BaPtHgGa2 (I-4m2)

This crystal was derived from BaPtZnGa2 (I-4m2) by replacing Zn by Hg.

We optimised the atoms and lattice with plane-wave r2SCAN in VASP, keeping the symmetry. We then ran the hybrid HSE06 (VASP) on the result. For comparison we relaxed it with PBEsol (GPAW) and the machine-learned potential PET-OMat-S.

Computing times, on virtual CPUs of a shared Intel Xeon server
Method | k-points | One run
r2SCAN (VASP) | 9×9×9 | not given
r2SCAN (GPAW) | 9×9×9 | 3.2 min on 6 CPUs
PBEsol (GPAW) | 9×9×9 | 2.8 min on 2 CPUs
r2SCAN+rVV10 (VASP) | 9×9×9 | not given
HSE06 (VASP) | 8×8×8 | not given
PET-OMat-S | n/a | under 1 s on 1 CPU
One run is the wall time to compute the 5-atom cell from scratch, at fixed geometry with those k-points, plus any analysis of its bands, orbitals and charges, which differs between methods. HSE06 (VASP) takes its exact exchange from every second k-point along each axis.

A machine-learned potential finds that this structure, once disturbed, distorts and gains at least 7 meV per atom. HSE06 tends to make a metal's bands too wide and its moments too large, so a GGA is often nearer to measurement. The density of states is a broadened average over interpolated bands, and can be 20% or more from the value at the Fermi level itself.

Property | Method and value
Formation energy (eV/atom) | r2SCAN gives −0.554, PBEsol gives −0.515, PET-OMat-S gives −0.474
Volume per atom (Å³) | r2SCAN gives 23.26, PBEsol gives 22.64, PET-OMat-S gives 23.95
Bulk modulus (GPa) | PET-OMat-S gives 49
Density of states at E_F (states/eV per atom) | r2SCAN gives 0.50, HSE06 gives 0.38, PBEsol gives 0.62

It has no band gap in r2SCAN. It has none in HSE06 either. VdW-DF2 in the program VASP disagrees on the volume per atom, giving 27.34 Å³. Local-orbital BLYP in the program SIESTA disagrees on the volume per atom, giving 25.70 Å³.

At 0 K, PET-OMat-S finds a vibration that is very soft or unstable.

The crystal is tetragonal (I-4m2). Its primitive cell in extended XYZ format, in Å:
5
Lattice="0 -4.7426 0 -4.7426 0 0 2.3713 -2.3713 -5.1716" pbc="T T T"
Hg -2.371 -4.743 -2.586
Ga -2.371 -2.371 -1.378
Ga 0 -4.743 -3.794
Ba 0 0 0
Pt 0 -2.371 -2.586